Monoclinic LiBi2NbSe6 from first principles

This crystal was modelled from KLa2NbO6 (C2/m) by replacing La by Bi, then replacing O by Se, then replacing K by Li.

We optimised the atoms and lattice with plane-wave PBEsol in VASP, keeping the symmetry. We then ran the hybrid HSE06 (VASP) on the result. For comparison we relaxed it with the machine-learned potential SevenNet-l3i5.

Computing times, on virtual CPUs of a shared AMD EPYC server
Method | k-points | One run
PBEsol (VASP) | 3×3×2 | 6.4 min on 2 CPUs
r2SCAN (VASP) | 3×3×2 | 16 min on 2 CPUs
mBEEF (VASP) | 3×3×2 | 17 min on 2 CPUs
r2SCANh (VASP) | 2×2×1 | 4.8 min on 12 CPUs
HSE06 (VASP) | 2×2×1 | 4 min on 12 CPUs
G0W0@r2SCAN (VASP) | 2×2×2 | 41 min on 16 CPUs
SevenNet-l3i5 | n/a | under 1 s on 1 CPU
One run is the wall time to compute the 20-atom cell from scratch, at fixed geometry with those k-points, plus any analysis of its bands, orbitals and charges, which differs between methods.

An atom moved by 2.0 Å as the cell relaxed, so its bonds may not be those that it was built with. The cell's proportions changed by 35% as it relaxed. A machine-learned potential finds that this structure, once disturbed, distorts and gains at least 48 meV per atom. Spin-orbit coupling is left out of the properties listed below, though the crystal holds Bi.

Property | Method and value
Band gap (eV) | PBEsol gives 0.25, HSE06 gives 0.91
Formation energy (eV/atom) | PBEsol gives −0.453, SevenNet-l3i5 gives −0.538
Volume per atom (Å³) | PBEsol gives 27.28, SevenNet-l3i5 gives 29.80

At 0 K, SevenNet-l3i5 finds a vibration that is very soft or unstable.

data_LiBi2NbSe6
_symmetry_space_group_name_H-M 'C2/m'
_symmetry_Int_Tables_number 12
_cell_length_a 13.653
_cell_length_b 7.263
_cell_length_c 11.06
_cell_angle_alpha 90
_cell_angle_beta 95.82
_cell_angle_gamma 90
loop_
_atom_site_label
_atom_site_fract_x
_atom_site_fract_y
_atom_site_fract_z
Se1 0 0.2523 0
Se2 0.2855 0 0.497
Se3 0.0096 0.257 0.6626
Se4 0.2518 0.2199 0.1705
Li1 0.1322 0 0.3349
Nb1 0.3541 0 0.3134
Bi1 0.1032 0 0.8434
Bi2 0.5915 0 0.182

Bi has 6 Se at 2.85 to 3.00 Å.